Computed properties of Pd3InC (Pm-3m)

Pd3InC was built from Ni3InC (Pm-3m) by replacing Ni by Pd.

The geometry is from r2SCAN (our DFT code, 500 eV cutoff) under symmetry constraints. Values from the hybrid HSE06 (our DFT code), PBEsol (our DFT code) and the machine-learned potential SevenNet-l3i5 follow a separate relaxation.

Computing times, on virtual CPUs of a shared AMD EPYC server
Method | k-points | One run
r2SCAN (our DFT code) | 9×9×9 | 20 s on 1 CPU
r2SCAN (VASP) | 9×9×9 | not given
PBEsol (our DFT code) | 9×9×9 | 15 s on 1 CPU
r2SCAN (our DFT code, second run) | 9×9×9 | 13 s on 1 CPU
HSE06 (our DFT code) | 7×7×7 | 31 s on 2 CPUs
SevenNet-l3i5 | n/a | under 1 s on 1 CPU
PBEsol+DMFT (w2dynamics) | 16×16×16 | not given
One run is the wall time to compute the 5-atom cell from scratch, at fixed geometry with those k-points, plus any analysis of its bands, orbitals and charges, which differs between methods. DMFT's k-points and times are for primitive cells, which can have fewer atoms, and one run covers its bands and all the iterations of its loop.

A machine-learned potential finds that this structure, once disturbed, distorts and gains at least 7 meV per atom. The formation energy's elemental references include diamond-cubic C. HSE06 tends to make a metal's bands too wide and its moments too large, so a GGA is often nearer to measurement. The density of states is a broadened average over interpolated bands, and can be 20% or more from the value at the Fermi level itself.

Formation energy (eV/atom): r2SCAN gives −0.030, HSE06 gives −0.136, PBEsol gives −0.031, SevenNet-l3i5 gives 0.019
Volume per atom (Å³): r2SCAN gives 14.54, HSE06 gives 14.38, PBEsol gives 14.21, SevenNet-l3i5 gives 15.03
Bulk modulus (GPa): HSE06 gives 183, PBEsol gives 192, SevenNet-l3i5 gives 163
Density of states at E_F (states/eV per atom): r2SCAN gives 0.36, HSE06 gives 0.28, PBEsol gives 0.37
Highest phonon at Γ (cm⁻¹): r2SCAN gives 408, PBEsol gives 443, SevenNet-l3i5 gives 129

It has no band gap in r2SCAN. It has none in HSE06 either. Dynamical mean-field theory (PBEsol+DMFT in w2dynamics; U = 5.1 eV and J = 0.7 eV on Pd d) describes the paramagnet at 600 K. Such results depend on U and J. The paramagnet is a Fermi liquid. It has a mass enhancement of 1.0 and no large unscreened d moment.

At 0 K, r2SCAN finds no imaginary vibration at the zone centre, though SevenNet-l3i5 finds a vibration that is very soft or unstable.

Cubic, Pm-3m (No. 221), with a = 4.173 Å
C 1b (1/2, 1/2, 1/2)
Pd 3c (0, 1/2, 1/2)
In 1a (0, 0, 0)